Relaxed structures: BaCa2LaNi

One point defect at a time was put into BaCa2LaNi: Ni vacancy; Ba vacancy. The perfect cell has 30 atoms. Its lattice was held, and the atoms relaxed.

BaCa2LaNi (P4/mmm), relaxed in PBEsol:
{"group": "P4/mmm", "cell": {"a": 5.779, "c": 5.288}, "sites": [["Ba", "1a", 0, 0, 0], ["Ca", "2e", 0, 0.5, 0.5], ["La", "1c", 0.5, 0.5, 0], ["Ni", "1d", 0.5, 0.5, 0.5]]}

BaCa2LaNi (P4/mmm), relaxed in r2SCAN+rVV10:
{"group": "P4/mmm", "cell": {"a": 5.87, "c": 5.313}, "sites": [["Ba", "1a", 0, 0, 0], ["Ca", "2e", 0, 0.5, 0.5], ["La", "1c", 0.5, 0.5, 0], ["Ni", "1d", 0.5, 0.5, 0.5]]}

A neutral Ni vacancy in BaCa2LaNi (P4/mmm), 30-atom cell, relaxed in r2SCAN:
{"group": "I4/mmm", "cell": {"a": 8.36, "c": 31.999}, "sites": [["Ba", "4d", 0, 0.5, 0.25], ["Ba", "8g", 0, 0.5, 0.0842], ["Ca", "8h", 0.2465, 0.2465, 0], ["Ca", "16m", 0.249, 0.249, 0.167], ["La", "4e", 0, 0, 0.0833], ["La", "4e", 0, 0, 0.2502], ["La", "4e", 0, 0, 0.412], ["Ni", "2a", 0, 0, 0], ["Ni", "4e", 0, 0, 0.1662], ["Ni", "4e", 0, 0, 0.3336]]}

A neutral Ni vacancy in BaCa2LaNi (P4/mmm), 30-atom cell, relaxed in PBEsol:
{"group": "I4/mmm", "cell": {"a": 8.173, "c": 31.725}, "sites": [["Ba", "4d", 0, 0.5, 0.25], ["Ba", "8g", 0, 0.5, 0.084], ["Ca", "8h", 0.2472, 0.2472, 0], ["Ca", "16m", 0.2493, 0.2493, 0.1667], ["La", "4e", 0, 0, 0.0833], ["La", "4e", 0, 0, 0.2501], ["La", "4e", 0, 0, 0.4131], ["Ni", "2a", 0, 0, 0], ["Ni", "4e", 0, 0, 0.1663], ["Ni", "4e", 0, 0, 0.3338]]}

A neutral Ni vacancy in BaCa2LaNi (P4/mmm), 30-atom cell, relaxed in r2SCAN+rVV10:
{"group": "I4/mmm", "cell": {"a": 8.302, "c": 31.876}, "sites": [["Ba", "4d", 0, 0.5, 0.25], ["Ba", "8g", 0, 0.5, 0.0844], ["Ca", "8h", 0.2471, 0.2471, 0], ["Ca", "16m", 0.2491, 0.2491, 0.167], ["La", "4e", 0, 0, 0.0833], ["La", "4e", 0, 0, 0.2503], ["La", "4e", 0, 0, 0.4125], ["Ni", "2a", 0, 0, 0], ["Ni", "4e", 0, 0, 0.1662], ["Ni", "4e", 0, 0, 0.3337]]}

A neutral Ba vacancy in BaCa2LaNi (P4/mmm), 30-atom cell, relaxed in r2SCAN:
{"group": "I4/mmm", "cell": {"a": 8.36, "c": 31.999}, "sites": [["Ba", "2b", 0, 0, 0.5], ["Ba", "4e", 0, 0, 0.1699], ["Ba", "4e", 0, 0, 0.3401], ["Ca", "8f", 0.25, 0.25, 0.25], ["Ca", "16m", 0.2371, 0.2371, 0.0789], ["La", "4c", 0, 0.5, 0], ["La", "8g", 0, 0.5, 0.1653], ["Ni", "4d", 0, 0.5, 0.25], ["Ni", "8g", 0, 0.5, 0.0821]]}

A neutral Ba vacancy in BaCa2LaNi (P4/mmm), 30-atom cell, relaxed in PBEsol:
{"group": "I4/mmm", "cell": {"a": 8.173, "c": 31.725}, "sites": [["Ba", "2b", 0, 0, 0.5], ["Ba", "4e", 0, 0, 0.1694], ["Ba", "4e", 0, 0, 0.3401], ["Ca", "8f", 0.25, 0.25, 0.25], ["Ca", "16m", 0.2377, 0.2377, 0.079], ["La", "4c", 0, 0.5, 0], ["La", "8g", 0, 0.5, 0.1656], ["Ni", "4d", 0, 0.5, 0.25], ["Ni", "8g", 0, 0.5, 0.0824]]}

A neutral Ba vacancy in BaCa2LaNi (P4/mmm), 30-atom cell, relaxed in r2SCAN+rVV10:
{"group": "I4/mmm", "cell": {"a": 8.302, "c": 31.876}, "sites": [["Ba", "2b", 0, 0, 0.5], ["Ba", "4e", 0, 0, 0.1699], ["Ba", "4e", 0, 0, 0.3405], ["Ca", "8f", 0.25, 0.25, 0.25], ["Ca", "16m", 0.2367, 0.2367, 0.0787], ["La", "4c", 0, 0.5, 0], ["La", "8g", 0, 0.5, 0.1654], ["Ni", "4d", 0, 0.5, 0.25], ["Ni", "8g", 0, 0.5, 0.0822]]}
